Relaxed structures: LiTiO2

In LiTiO2, every Ti atom was replaced by V or Ni. Each began in the structure of LiTiO2, and the atoms and the lattice relaxed within its symmetry.

LiTiO2 (P4/mmm), relaxed in PBEsol (VASP):
{"group": "P4/mmm", "cell": {"a": 2.93, "c": 3.946}, "sites": [["Li", "1b", 0, 0, 0.5], ["O", "1a", 0, 0, 0], ["O", "1d", 0.5, 0.5, 0.5], ["Ti", "1c", 0.5, 0.5, 0]]}

LiVO2 (P4/mmm), spin-polarized, not the ground state, relaxed in PBEsol (VASP):
{"group": "P4/mmm", "cell": {"a": 2.893, "c": 3.856}, "sites": [["Li", "1b", 0, 0, 0.5], ["O", "1a", 0, 0, 0], ["O", "1d", 0.5, 0.5, 0.5], ["V", "1c", 0.5, 0.5, 0]]}

LiNiO2 (P4/mmm), relaxed in PBEsol (VASP):
{"group": "P4/mmm", "cell": {"a": 2.849, "c": 3.794}, "sites": [["Li", "1b", 0, 0, 0.5], ["Ni", "1c", 0.5, 0.5, 0], ["O", "1a", 0, 0, 0], ["O", "1d", 0.5, 0.5, 0.5]]}

LiNiO2 (P4/mmm), held on the lattice of LiTiO2, spin-polarized, relaxed in PBEsol (VASP):
{"group": "P4/mmm", "cell": {"a": 2.93, "c": 3.946}, "sites": [["Li", "1b", 0, 0, 0.5], ["Ni", "1c", 0.5, 0.5, 0], ["O", "1a", 0, 0, 0], ["O", "1d", 0.5, 0.5, 0.5]]}
